Relaxed structures from a DFT study of N on O's site in La2O3 (P-3m1)

They can include metastable forms and reference structures, such as a clean host or a free molecule. Learned potentials proposed many of the starting structures, and made any amorphous part.

A periodic cell (La24NO35, charge -1), relaxed in r2SCAN:
60
Lattice="7.8705 0 -6.1266 -3.9353 6.8161 -6.1266 3.9353 6.8161 6.1266" pbc="T T T"
N 3.938 6.816 -12.243
O 1.986 5.683 -8.28
O 5.898 5.691 -8.279
O 3.934 9.077 -8.281
La 3.944 4.53 -7.63
La 1.955 7.958 -7.63
La 5.919 7.969 -7.63
O 5.897 3.423 -6.127
O 0.025 6.828 -6.125
O 3.936 6.817 -6.1
O 1.975 10.218 -6.127
O 5.907 10.201 -6.141
La 7.867 2.223 -4.632
La 3.929 2.263 -4.605
La -2.001 5.711 -4.631
La 1.961 5.69 -4.619
La 5.901 5.663 -4.619
La 0.009 9.099 -4.603
La 3.952 9.088 -4.621
La 7.885 9.076 -4.601
La 5.953 12.516 -4.632
O 3.925 4.541 -3.959
O 7.862 4.542 -3.964
O 0.007 4.555 -3.967
O 5.915 7.938 -3.958
O 1.979 7.961 -3.957
O 3.949 11.349 -3.968
O 5.876 1.143 -3.929
O -1.94 7.974 -3.928
O 7.882 11.329 -3.928
O -0.006 2.299 -2.198
O 3.929 2.283 -2.165
O 1.966 5.69 -2.171
O 5.9 5.667 -2.169
O 9.822 5.658 -2.197
O 0.021 9.09 -2.163
O 3.952 9.088 -2.173
O 7.87 9.077 -2.158
O 2.003 12.489 -2.198
La 1.929 1.12 -1.498
La 3.923 4.542 -1.509
La 7.873 4.528 -1.524
La -0.004 4.551 -1.528
La 5.915 7.94 -1.508
La 9.878 7.922 -1.496
La 1.98 7.963 -1.506
La 0.013 11.404 -1.499
La 3.954 11.362 -1.524
O 1.976 3.423 -0.006
O 0.008 6.815 -0.001
O 3.936 6.819 -0.03
O 7.852 6.819 0.006
O 1.985 10.204 0.002
O 5.895 10.228 -0.004
La 1.961 5.666 1.502
La 5.928 5.679 1.504
La 3.931 9.102 1.503
O 3.947 4.556 2.149
O 1.978 7.939 2.155
O 5.894 7.951 2.151

A periodic cell (La24NO35, charge +1), relaxed in r2SCAN:
60
Lattice="7.8705 0 -6.1266 -3.9353 6.8161 -6.1266 3.9353 6.8161 6.1266" pbc="T T T"
O 5.893 5.689 -8.374
O 3.873 9.131 -8.276
O 1.967 5.702 -8.234
La 5.846 7.957 -7.661
La 3.941 4.6 -7.645
La 1.907 7.982 -7.643
O 6.039 3.47 -6.159
O -0.044 6.876 -6.153
O 5.914 10.036 -6.172
O 4.01 6.811 -6.147
La -1.998 5.675 -4.653
La 1.967 5.678 -4.703
La -0.073 9.072 -4.666
La 3.846 2.243 -4.628
La 7.825 2.383 -4.561
La 5.964 5.672 -4.615
La 3.988 9.048 -4.638
La 7.867 9.046 -4.587
La 5.911 12.517 -4.611
O 3.954 4.524 -4.051
O -0.026 4.552 -4.074
O -2.074 7.958 -4.07
O 1.959 7.972 -4.082
O 5.853 1.177 -3.972
O 3.942 11.329 -4.001
O 7.858 11.326 -3.964
O 5.932 7.911 -3.939
O 8.056 4.659 -3.751
O 0.011 2.334 -2.251
O 1.984 5.683 -2.282
O -0.026 8.972 -2.275
O 3.873 2.268 -2.2
O 5.905 5.64 -2.206
O 3.934 9.065 -2.212
O 2.014 12.436 -2.183
O 7.835 9.143 -2.133
La 3.939 4.535 -1.605
La 0.004 4.583 -1.615
La 1.975 7.934 -1.626
La 1.921 1.096 -1.539
La 5.905 7.924 -1.501
La 9.846 8.191 -1.465
La 0.143 11.179 -1.482
La 3.969 11.322 -1.539
La 7.795 4.547 -1.375
O 10.485 6.057 -0.828
O 5.902 3.507 -0.103
N 11.679 6.731 -0.112
O 1.91 10.103 -0.059
O 1.932 3.489 -0.021
O 0.028 6.748 -0.014
O 3.884 6.793 -0.037
O 7.685 6.799 -0.022
O 5.853 10.167 0.012
La 1.988 5.685 1.258
La 5.873 5.649 1.531
La 3.904 9.062 1.48
O 5.85 7.912 2.175
O 3.823 4.559 2.252
O 1.951 7.827 2.283

A periodic cell (La24NO35, charge +3, atomic moments summing to 1.5 μB), relaxed in r2SCAN:
60
Lattice="7.8705 0 -6.1266 -3.9353 6.8161 -6.1266 3.9353 6.8161 6.1266" pbc="T T T"
O 1.867 5.665 -8.289
O 5.914 5.658 -8.342
O 3.87 9.123 -8.247
La 3.887 4.65 -7.683
La 1.944 7.934 -7.664
La 5.823 7.917 -7.646
O 5.885 10.338 -6.302
O 5.951 3.426 -6.209
O 3.918 6.798 -6.228
O -0.071 6.866 -6.125
La 3.937 2.279 -4.674
La 1.969 5.626 -4.685
La -0.085 9.03 -4.662
La -1.882 5.661 -4.575
La 5.952 5.709 -4.626
La 3.886 9.044 -4.646
La 7.872 9.078 -4.633
La 5.751 12.445 -4.568
La 7.881 2.442 -4.492
O 3.971 4.53 -4.062
O 1.947 7.928 -4.067
O 5.894 7.977 -4.055
O 7.85 11.432 -4.098
O 5.944 1.124 -4.046
O -0.006 4.458 -4.024
O -2.068 7.942 -3.966
O 3.811 11.325 -3.979
O 8.007 4.679 -3.748
O 3.954 2.272 -2.263
O 1.967 5.621 -2.258
O 0.025 2.2 -2.186
O 5.856 5.721 -2.213
O -0.026 8.895 -2.243
O 3.92 9.042 -2.235
O 7.77 9.217 -2.246
O 1.884 12.453 -2.083
La 2.064 1.144 -1.61
La 0.008 4.498 -1.578
La 3.948 4.534 -1.606
La 1.978 7.867 -1.615
La 5.886 7.97 -1.545
La 9.686 8.256 -1.512
La 0.096 11.015 -1.471
La 3.884 11.285 -1.5
La 7.715 4.545 -1.366
O 11.053 6.386 -0.587
O 8.017 6.804 -0.242
O 5.829 3.516 -0.057
O 1.905 10.048 -0.112
O 1.936 3.443 0.003
O 0.026 6.71 0.002
O 3.88 6.761 0.031
O 5.852 10.165 -0.014
N 0.15 0.157 0.089
La 1.94 5.689 1.243
La 3.937 8.985 1.502
La 5.721 5.597 1.59
O 5.947 7.875 2.101
O 3.74 4.519 2.323
O 1.901 7.85 2.277

A periodic cell (La24NO35, atomic moments summing to 0.7 μB), relaxed in r2SCAN:
60
Lattice="7.8705 0 -6.1266 -3.9353 6.8161 -6.1266 3.9353 6.8161 6.1266" pbc="T T T"
O 1.961 5.678 -8.287
O 5.915 5.672 -8.286
O 3.943 9.1 -8.287
La 3.935 4.55 -7.642
La 5.906 7.947 -7.641
La 1.979 7.954 -7.641
O 5.901 3.418 -6.124
N -3.931 6.815 -6.126
O 0.017 6.821 -6.122
O 3.938 6.815 -6.124
O 1.975 10.219 -6.128
O 5.906 10.212 -6.129
La 3.949 2.272 -4.621
La 7.875 2.297 -4.61
La -1.94 5.667 -4.611
La 1.978 5.678 -4.619
La 5.904 5.684 -4.617
La 0.002 9.077 -4.62
La 3.935 9.08 -4.619
La 7.869 9.093 -4.621
La 5.884 12.483 -4.611
O 5.914 1.131 -3.955
O 0.014 4.536 -3.957
O 3.942 4.543 -3.959
O 7.876 4.556 -3.957
O -1.97 7.947 -3.953
O 1.971 7.948 -3.959
O 5.906 7.952 -3.959
O 3.929 11.354 -3.958
O 7.874 11.368 -3.955
O 0.004 2.263 -2.173
O 3.95 2.277 -2.172
O 1.974 5.677 -2.169
O 5.908 5.682 -2.168
O 9.849 5.684 -2.174
O 0.005 9.075 -2.171
O 3.936 9.088 -2.171
O 7.864 9.096 -2.17
O 1.965 12.501 -2.173
La 1.995 1.15 -1.517
La 0.011 4.537 -1.508
La 3.942 4.549 -1.51
La 7.878 4.551 -1.508
La 1.975 7.945 -1.509
La 5.9 7.953 -1.51
La 9.819 7.965 -1.518
La 0.004 11.333 -1.519
La 3.932 11.358 -1.506
O 1.975 3.416 -0.005
O 0.007 6.815 -0.001
O 3.938 6.819 -0.006
O 7.861 6.816 -0.001
O 1.979 10.212 -0.002
O 5.901 10.226 -0.002
La 1.974 5.686 1.513
La 5.902 5.679 1.514
La 3.943 9.083 1.513
O 3.937 4.532 2.157
O 1.963 7.959 2.16
O 5.918 7.955 2.158

A periodic cell (La24NO35, charge +2, atomic moments summing to 0.7 μB), relaxed in r2SCAN:
60
Lattice="7.8705 0 -6.1266 -3.9353 6.8161 -6.1266 3.9353 6.8161 6.1266" pbc="T T T"
O 5.891 5.681 -8.359
O 1.903 5.664 -8.281
O 3.851 9.11 -8.275
La 3.907 4.627 -7.674
La 1.915 7.943 -7.667
La 5.819 7.95 -7.652
O 5.847 10.212 -6.265
O 6.019 3.469 -6.17
O 3.939 6.807 -6.192
O -0.054 6.893 -6.143
La 3.888 2.259 -4.659
La 1.973 5.653 -4.699
La -0.067 9.056 -4.651
La -1.945 5.694 -4.619
La 5.964 5.684 -4.623
La 3.932 9.034 -4.638
La 7.896 9.041 -4.586
La 5.783 12.447 -4.585
La 7.854 2.408 -4.546
O -0.019 4.523 -4.071
O 3.966 4.523 -4.066
O 1.957 7.951 -4.058
O 7.84 11.378 -4.064
O 5.895 1.125 -4.042
O 5.924 7.949 -4.005
O -2.062 7.961 -4.003
O 3.853 11.311 -3.979
O 8.027 4.665 -3.75
O 0.029 2.307 -2.256
O 1.981 5.649 -2.281
O 3.907 2.259 -2.248
O 5.868 5.687 -2.22
O -0.026 8.928 -2.233
O 3.937 9.042 -2.215
O 7.824 9.176 -2.177
O 1.945 12.449 -2.12
La 1.989 1.139 -1.569
La 3.942 4.528 -1.607
La 0.006 4.561 -1.607
La 1.982 7.889 -1.61
La 5.912 7.938 -1.521
La 3.916 11.291 -1.509
La 7.736 4.528 -1.374
La 9.807 8.239 -1.442
La 0.133 11.077 -1.435
O 10.82 6.238 -0.702
N -0.002 0.137 -0.057
O 5.848 3.502 -0.085
O 7.843 6.78 -0.126
O 1.923 10.06 -0.083
O 1.953 3.466 -0.015
O 0.051 6.72 0.007
O 3.885 6.75 0.003
O 5.861 10.173 -0.006
La 1.972 5.679 1.269
La 3.918 9.033 1.491
La 5.782 5.624 1.568
O 5.897 7.894 2.134
O 3.789 4.532 2.32
O 1.937 7.829 2.305

A periodic cell (La24NO35, charge -1), relaxed in r2SCAN:
60
Lattice="7.8705 0 -6.1266 -3.9353 6.8161 -6.1266 3.9353 6.8161 6.1266" pbc="T T T"
O 1.981 5.652 -8.311
O 5.923 5.683 -8.285
N 3.93 9.092 -8.276
La 1.992 7.948 -7.653
La 5.887 7.981 -7.663
La 3.96 4.531 -7.633
O 5.845 3.426 -6.152
O -0.027 6.726 -6.116
O 3.942 6.744 -6.072
O 5.985 10.247 -6.083
La 3.936 9.082 -4.675
La 3.913 2.252 -4.621
La -1.935 5.669 -4.616
La 1.962 5.676 -4.635
La 5.869 5.68 -4.636
La 0.013 9.124 -4.642
La 7.88 9.086 -4.629
La 5.93 12.466 -4.633
La 7.871 2.283 -4.531
O 5.879 1.107 -3.998
O 3.914 4.524 -3.953
O 7.859 4.585 -3.995
O -1.934 7.943 -4.007
O 1.969 7.956 -4.001
O 5.9 7.956 -3.992
O 3.941 11.355 -3.996
O 0.013 4.522 -3.92
O 7.902 11.355 -3.945
O 3.93 2.254 -2.162
O 1.968 5.697 -2.188
O 5.873 5.688 -2.198
O 9.826 5.695 -2.154
O 0.016 9.109 -2.196
O 3.934 9.083 -2.228
O 7.863 9.081 -2.182
O 1.985 12.49 -2.181
O 0.004 2.275 -2.118
La 1.968 1.123 -1.483
La 3.925 4.53 -1.507
La 7.844 4.529 -1.533
La 0.018 4.554 -1.479
La 5.895 7.949 -1.524
La 1.971 7.961 -1.529
La 9.831 7.965 -1.479
La 3.943 11.345 -1.527
La -0.004 11.383 -1.502
O 2.014 3.457 -0.021
O 5.826 3.475 0.039
O 0.085 6.839 0.024
O 3.928 6.856 -0.003
O 7.803 6.887 0.01
O 2.011 10.198 0.001
O 5.872 10.185 -0.001
O 0.013 13.572 -0.017
La 1.956 5.71 1.508
La 5.903 5.684 1.49
La 3.938 9.082 1.523
O 3.925 4.571 2.185
O 5.886 7.949 2.21
O 1.981 7.969 2.212

A periodic cell (La24NO35, charge +1), relaxed in r2SCAN:
60
Lattice="7.8705 0 -6.1266 -3.9353 6.8161 -6.1266 3.9353 6.8161 6.1266" pbc="T T T"
O 5.907 5.649 -8.28
O 1.953 5.667 -8.258
La 3.932 4.533 -7.652
La 1.738 7.955 -7.662
La 6.123 7.883 -7.625
N 3.939 8.755 -7.225
O 3.916 7.379 -6.512
O -0.051 6.878 -6.15
O 6.014 3.376 -6.124
O 7.876 6.649 -6.103
O -3.918 6.836 -6.103
O 6.154 10.395 -6.028
La 7.879 2.196 -4.796
La 3.912 2.321 -4.695
La 1.878 5.673 -4.653
La 3.981 9.094 -4.661
La 6.085 5.592 -4.556
La -1.984 5.709 -4.616
La 0.006 9.137 -4.625
La 7.887 9.14 -4.631
La 5.925 12.511 -4.601
O 3.964 4.683 -4.185
O -0.018 4.542 -4
O 2.009 7.948 -4.033
O 5.929 7.903 -4.008
O 3.933 11.364 -4.02
O 5.913 1.199 -3.921
O -1.998 7.993 -3.876
O 7.896 11.388 -3.882
O 7.897 4.309 -3.759
O 3.821 2.376 -2.305
O 1.94 5.678 -2.265
O -0.023 2.231 -2.229
O 5.979 5.639 -2.178
O 0.117 9.097 -2.177
O 3.97 9.082 -2.162
O 7.869 9.12 -2.171
O 1.983 12.507 -2.192
O 9.787 5.648 -2.143
La 1.939 1.137 -1.593
La 9.812 7.911 -1.55
La 0.005 4.497 -1.54
La 3.938 4.605 -1.544
La 2.049 7.923 -1.547
La 5.923 7.921 -1.519
La 3.914 11.336 -1.533
La 0.007 11.373 -1.487
La 7.897 4.477 -1.366
O 3.92 6.777 -0.085
O 7.901 6.775 -0.076
O 1.883 3.408 0
O 5.579 3.572 0.02
O 1.976 10.249 0.023
O 5.895 10.212 -0.009
La 1.925 5.613 1.548
La 5.858 5.659 1.486
La 3.905 9.071 1.456
O 1.943 7.904 2.141
O 5.894 7.952 2.085
O 3.884 4.569 2.22

A periodic cell (La24NO35, charge +3), relaxed in r2SCAN:
60
Lattice="7.8705 0 -6.1266 -3.9353 6.8161 -6.1266 3.9353 6.8161 6.1266" pbc="T T T"
O 5.856 5.481 -8.451
O 2.025 5.81 -8.194
La 6.229 7.681 -7.802
La 3.902 4.454 -7.711
La 1.815 8.091 -7.541
N 4.243 8.745 -7.045
O 5.33 9.582 -6.466
O 4.199 7.427 -6.328
O 2.063 3.446 -6.19
O 0.035 6.946 -6.234
O 7.811 0.053 -6.076
O 5.984 3.373 -6.128
O 7.849 6.679 -6.102
La 7.91 2.27 -4.828
La -2.066 5.593 -4.709
La 3.961 2.397 -4.629
La 1.88 5.683 -4.618
La 7.912 8.987 -4.599
La 0 9.136 -4.62
La 6.027 5.678 -4.544
La 5.895 12.74 -4.493
La 3.911 9.143 -4.435
O -0.017 4.527 -4.086
O 3.952 4.712 -4.109
O 7.681 11.287 -4.105
O -1.981 7.924 -3.991
O 1.971 7.953 -3.993
O 5.902 7.968 -3.88
O 4.004 11.441 -3.936
O 6.001 1.325 -3.784
O 7.852 4.371 -3.739
O 0.008 2.219 -2.227
O 3.879 2.402 -2.227
O 1.898 5.69 -2.235
O 5.916 5.724 -2.154
O 0.1 9.11 -2.161
O 7.921 9.075 -2.202
O 1.972 12.504 -2.125
O 9.827 5.568 -2.043
O 3.935 9.145 -2.035
La 2.002 1.163 -1.575
La -0.002 4.455 -1.593
La 3.913 4.656 -1.517
La 2.031 7.928 -1.478
La 9.851 7.888 -1.53
La 5.93 7.989 -1.464
La 0.07 11.357 -1.516
La 3.99 11.43 -1.466
La 7.784 4.644 -1.374
O 1.906 3.448 0.032
O 5.713 3.561 0
O 3.905 6.783 -0.013
O 7.931 6.786 -0.032
O 1.899 10.197 0.064
La 5.88 5.694 1.535
La 3.914 9.039 1.47
La 1.94 5.574 1.58
O 5.946 7.977 2.1
O 3.932 4.564 2.245
O 1.955 7.858 2.162

A periodic cell (La24NO35, atomic moments summing to 0.7 μB), relaxed in r2SCAN:
60
Lattice="7.8705 0 -6.1266 -3.9353 6.8161 -6.1266 3.9353 6.8161 6.1266" pbc="T T T"
O 1.969 5.664 -8.307
O 5.921 5.669 -8.31
N 3.878 9.053 -8.176
La 3.942 4.546 -7.635
La 1.927 7.924 -7.614
La 5.965 7.901 -7.624
O 0.06 6.853 -6.181
O 5.906 3.398 -6.122
O 3.956 6.691 -6.082
O -3.928 6.824 -6.116
O 5.963 10.252 -6.117
La 3.946 9.092 -4.67
La 3.932 2.262 -4.615
La 7.855 2.258 -4.624
La -1.965 5.681 -4.62
La 1.994 5.679 -4.625
La 5.888 5.664 -4.618
La 0.012 9.117 -4.614
La 7.873 9.098 -4.624
La 5.917 12.488 -4.619
O 5.896 1.123 -3.958
O 0.008 4.553 -3.978
O -1.959 7.964 -3.954
O 1.985 7.965 -3.993
O 5.901 7.957 -3.992
O 3.935 11.355 -3.987
O 7.893 11.37 -3.962
O 3.935 4.517 -3.943
O 7.882 4.527 -3.936
O -0.001 2.274 -2.174
O 3.932 2.262 -2.173
O 1.973 5.696 -2.183
O 5.891 5.699 -2.182
O 9.828 5.696 -2.154
O 0.018 9.087 -2.167
O 3.94 9.095 -2.21
O 7.87 9.091 -2.182
O 1.971 12.495 -2.157
La 1.967 1.137 -1.518
La 0.024 4.54 -1.523
La 3.933 4.536 -1.505
La 7.84 4.615 -1.489
La 1.991 7.957 -1.529
La 5.898 7.969 -1.525
La 9.836 7.966 -1.519
La -0.012 11.363 -1.499
La 3.936 11.351 -1.527
O 1.97 3.428 -0.022
O 5.802 3.486 0.047
O -0.007 6.802 -0.023
O 3.928 6.839 -0.004
O 7.844 6.81 -0.027
O 1.989 10.224 0
O 5.904 10.204 -0.015
La 1.957 5.682 1.517
La 5.884 5.675 1.516
La 3.934 9.09 1.501
O 3.908 4.559 2.198
O 1.963 7.953 2.165
O 5.9 7.953 2.174

A periodic cell (La24NO35, charge +2, atomic moments summing to 0.7 μB), relaxed in r2SCAN:
60
Lattice="7.8705 0 -6.1266 -3.9353 6.8161 -6.1266 3.9353 6.8161 6.1266" pbc="T T T"
O 5.4 8.296 -9.544
N 4.376 8.816 -8.781
O 5.916 5.744 -8.301
O 1.896 5.769 -8.226
La 2.074 8.033 -7.752
La 3.914 4.601 -7.601
La 6.073 7.867 -7.222
O 2.257 10.076 -6.335
O 3.922 6.877 -6.153
O 1.971 3.449 -6.113
O 5.84 3.502 -6.097
O -3.866 6.795 -6.096
O 5.871 10.244 -6.145
O -0.333 6.974 -5.889
La 7.714 2.365 -5.025
La 3.897 2.319 -4.649
La -2.031 5.659 -4.624
La 1.96 5.692 -4.631
La 3.908 9.092 -4.586
La 5.879 12.512 -4.618
La 5.906 5.637 -4.545
La -0.091 9.021 -4.531
La 7.909 9.155 -4.542
O 5.897 1.184 -4.053
O -0.006 4.55 -3.977
O 7.871 4.507 -3.972
O 5.936 7.949 -4.016
O 3.913 4.557 -3.935
O 1.928 7.96 -3.942
O 3.939 11.357 -3.927
O 7.807 11.385 -3.877
O 3.985 2.255 -2.199
O 1.995 5.656 -2.193
O 5.912 5.664 -2.156
O 9.898 5.652 -2.236
O 1.978 12.487 -2.204
O -0.029 2.275 -2.119
O -0.002 9.029 -2.116
O 3.934 9.089 -2.121
O 7.875 9.098 -2.136
La -0.01 4.592 -1.588
La 9.81 7.889 -1.577
La 1.994 1.125 -1.536
La 3.954 4.519 -1.499
La 7.928 4.552 -1.516
La 1.994 7.895 -1.491
La 5.899 7.94 -1.509
La 0.029 11.334 -1.522
La 3.926 11.34 -1.511
O 7.908 6.68 -0.104
O 2.018 3.304 0.037
O 0.089 6.73 -0.037
O 3.93 6.781 -0.017
O 1.913 10.36 0.109
La 1.999 5.629 1.473
La 5.928 5.693 1.497
La 3.938 9.092 1.507
O 4.011 4.467 2.101
O 1.966 7.935 2.15
O 5.902 7.947 2.114

A periodic cell (La24NO35, charge +5), relaxed in r2SCAN:
60
Lattice="7.8705 0 -6.1266 -3.9353 6.8161 -6.1266 3.9353 6.8161 6.1266" pbc="T T T"
O 5.179 8.782 -9.431
O 5.914 5.864 -8.511
O 1.924 5.776 -8.223
La 3.955 4.62 -7.638
La 1.978 8.024 -7.619
La 6.041 7.791 -7.19
O 2.082 3.423 -6.162
O 3.943 6.968 -6.241
O 5.846 10.14 -6.225
O 5.969 3.613 -6.083
O 7.802 6.52 -6.067
O -0.152 6.982 -6.067
O 1.986 10.091 -6.123
O 7.853 13.543 -6.099
La 7.723 2.17 -5.474
La -2.007 5.544 -4.776
La 3.984 2.333 -4.655
La 1.986 5.667 -4.65
La 0.043 9.05 -4.619
La 7.893 9.151 -4.574
La 3.929 9.051 -4.518
La 5.969 12.637 -4.485
La 5.997 5.604 -4.425
O 0.003 4.501 -4.096
O 3.96 11.394 -4.054
O 3.993 4.624 -3.958
O 5.934 7.897 -3.976
O 6.142 1.31 -3.916
O 1.978 7.924 -3.923
O 7.832 11.376 -3.92
O 7.944 3.77 -3.463
N 8.238 2.722 -2.772
O 3.989 2.289 -2.253
O 9.668 5.553 -2.293
O 1.976 5.644 -2.198
O -0.062 8.928 -2.171
O 7.907 9.13 -2.194
O 1.934 12.451 -2.171
O -0.041 2.223 -2.059
O 6.034 5.662 -2.052
O 3.94 9.088 -2.079
La 2.076 1.114 -1.652
La -0.055 4.616 -1.707
La 9.748 7.807 -1.73
La 3.959 4.548 -1.523
La 1.981 7.899 -1.524
La 5.959 8.017 -1.488
La -0.092 11.257 -1.549
La 3.933 11.365 -1.538
La 7.891 4.729 -0.951
O 8.035 6.902 -0.023
O 1.973 3.302 0.061
O 3.854 6.677 0.083
O 1.86 10.274 0.07
La 2.042 5.595 1.391
La 3.933 9.045 1.46
La 5.824 5.668 1.586
O 1.95 7.881 2.062
O 5.93 7.959 2.083
O 3.925 4.467 2.188

A periodic cell (La24NO35, charge +4, atomic moments summing to 0.8 μB), relaxed in r2SCAN:
60
Lattice="7.8705 0 -6.1266 -3.9353 6.8161 -6.1266 3.9353 6.8161 6.1266" pbc="T T T"
O 5.259 8.746 -9.511
N 4.324 9.518 -8.903
O 5.917 5.846 -8.464
O 1.902 5.809 -8.218
La 2.073 8.086 -7.736
La 3.941 4.635 -7.629
La 6.03 7.849 -7.253
O 3.936 7.032 -6.285
O 2.044 3.455 -6.168
O 2.033 10.082 -6.162
O 5.966 3.598 -6.104
O 7.801 6.538 -6.075
O 5.895 10.176 -6.129
O 7.874 13.529 -6.091
O -0.299 6.99 -5.943
La 7.74 2.163 -5.392
La 3.959 2.329 -4.68
La -2.007 5.57 -4.729
La 1.965 5.677 -4.652
La 0.01 9.042 -4.59
La 7.87 9.145 -4.561
La 3.926 9.041 -4.53
La 5.936 12.574 -4.522
La 6.022 5.568 -4.441
O 0.01 4.497 -4.063
O 6.049 1.261 -4.022
O 3.981 4.626 -3.99
O 5.928 7.874 -3.959
O 3.944 11.366 -4.006
O 1.965 7.926 -3.923
O 7.814 11.371 -3.882
O 7.947 3.829 -3.526
O 4.001 2.276 -2.266
O 1.976 5.647 -2.224
O 9.754 5.589 -2.241
O 7.886 9.13 -2.164
O 1.955 12.465 -2.179
O -0.031 2.219 -2.071
O 6.011 5.648 -2.07
O -0.008 8.957 -2.124
O 3.938 9.078 -2.075
La -0.041 4.606 -1.672
La 9.754 7.834 -1.688
La 2.074 1.119 -1.636
La 3.939 4.538 -1.521
La 1.99 7.883 -1.506
La 5.949 7.982 -1.49
La -0.042 11.278 -1.525
La 3.934 11.349 -1.529
La 7.912 4.675 -1.072
O 7.972 6.845 -0.052
O 2.001 3.358 0.002
O 3.84 6.661 0.073
O 1.884 10.283 0.094
La 2.026 5.571 1.451
La 3.915 9.049 1.48
La 5.847 5.666 1.564
O 1.938 7.88 2.09
O 5.921 7.958 2.071
O 3.943 4.471 2.189

A periodic cell (La48NO71, charge -1), relaxed in r2SCAN:
120
Lattice="-11.8058 -6.8161 0 0 -13.6322 0 -7.8705 0 12.2532" pbc="T T T"
O -11.805 -13.631 0
O -3.955 -13.631 0
O -5.902 -10.225 0
O -1.979 -10.207 0
N -11.805 -6.814 0.004
O -7.849 -6.811 0
O -3.933 -6.815 0.002
O -5.902 -3.409 -0.001
La -11.807 -18.226 1.501
La -9.841 -14.783 1.51
La -5.887 -14.766 1.508
La -11.802 -11.365 1.514
La -7.879 -11.35 1.508
La -3.94 -11.359 1.513
La -1.965 -7.966 1.509
La -9.88 -7.924 1.499
La -5.914 -7.946 1.508
La -7.864 -4.538 1.515
La -3.922 -4.537 1.509
La -1.921 -1.112 1.499
O -11.806 -15.902 2.173
O -7.861 -15.898 2.175
O -9.836 -12.506 2.175
O -5.91 -12.493 2.174
O -1.998 -12.48 2.209
O -11.802 -9.122 2.208
O -7.867 -9.087 2.171
O -3.944 -9.086 2.174
O -9.807 -5.659 2.209
O -5.895 -5.673 2.175
O -1.962 -5.689 2.175
O -3.934 -2.275 2.171
O -11.808 -18.187 3.982
O -13.779 -14.776 3.961
O -9.837 -14.776 3.963
O -5.893 -14.764 3.961
O -11.801 -11.378 3.971
O -7.876 -11.355 3.961
O -3.953 -11.352 3.97
O -13.761 -7.947 3.981
O -9.845 -7.941 3.98
O -5.906 -7.941 3.961
O -7.853 -4.531 3.972
O -3.923 -4.545 3.962
La -13.784 -19.308 4.626
La -11.809 -15.915 4.607
La -7.862 -15.897 4.624
La -13.765 -12.503 4.621
La -9.835 -12.503 4.621
La -5.91 -12.492 4.621
La -11.801 -9.095 4.625
La -7.878 -9.078 4.606
La -3.945 -9.089 4.619
La -9.829 -5.669 4.626
La -5.896 -5.669 4.622
La -3.921 -2.269 4.607
O -13.785 -17.04 6.128
O -11.81 -13.644 6.125
O -7.868 -13.633 6.098
O -13.765 -10.232 6.128
O -9.836 -10.223 6.127
O -5.909 -10.213 6.126
O -15.74 -6.817 6.127
O -7.863 -6.806 6.128
O -3.934 -6.817 6.125
O -9.837 -3.407 6.128
O -5.889 -3.404 6.126
O -11.806 -6.816 6.154
La -15.751 -18.18 7.644
La -13.777 -14.778 7.632
La -9.844 -14.776 7.629
La -15.728 -11.359 7.631
La -11.796 -11.369 7.644
La -7.873 -11.352 7.626
La -13.763 -7.954 7.634
La -9.839 -7.943 7.633
La -5.908 -7.943 7.633
La -11.811 -4.551 7.631
La -7.864 -4.535 7.645
La -5.889 -1.137 7.63
O -15.751 -15.903 8.291
O -11.82 -15.917 8.284
O -13.767 -12.506 8.29
O -9.829 -12.505 8.271
O -5.913 -12.499 8.273
O -15.721 -9.095 8.284
O -11.797 -9.093 8.292
O -7.873 -9.07 8.284
O -13.78 -5.683 8.292
O -9.836 -5.671 8.291
O -5.894 -5.671 8.291
O -7.866 -2.261 8.271
O -9.867 -14.787 10.046
O -7.872 -11.325 10.044
O -17.677 -7.967 10.047
O -15.74 -18.172 10.079
O -17.712 -14.76 10.078
O -13.777 -14.775 10.078
O -15.73 -11.36 10.077
O -11.807 -11.36 10.079
O -13.765 -7.955 10.08
O -9.838 -7.943 10.079
O -11.813 -4.549 10.078
O -7.866 -4.546 10.079
La -15.752 -15.909 10.744
La -11.809 -15.909 10.74
La -17.707 -12.483 10.744
La -13.759 -12.503 10.743
La -15.734 -9.089 10.741
La -11.796 -9.097 10.744
La -7.871 -9.082 10.741
La -13.787 -5.682 10.745
La -9.833 -5.665 10.745
La -17.751 -19.334 10.753
La -9.795 -12.522 10.751
La -7.868 -2.223 10.752
O -17.698 -17.022 12.252
O -15.74 -13.632 12.25
O -17.696 -10.244 12.252
O -9.844 -3.429 12.25
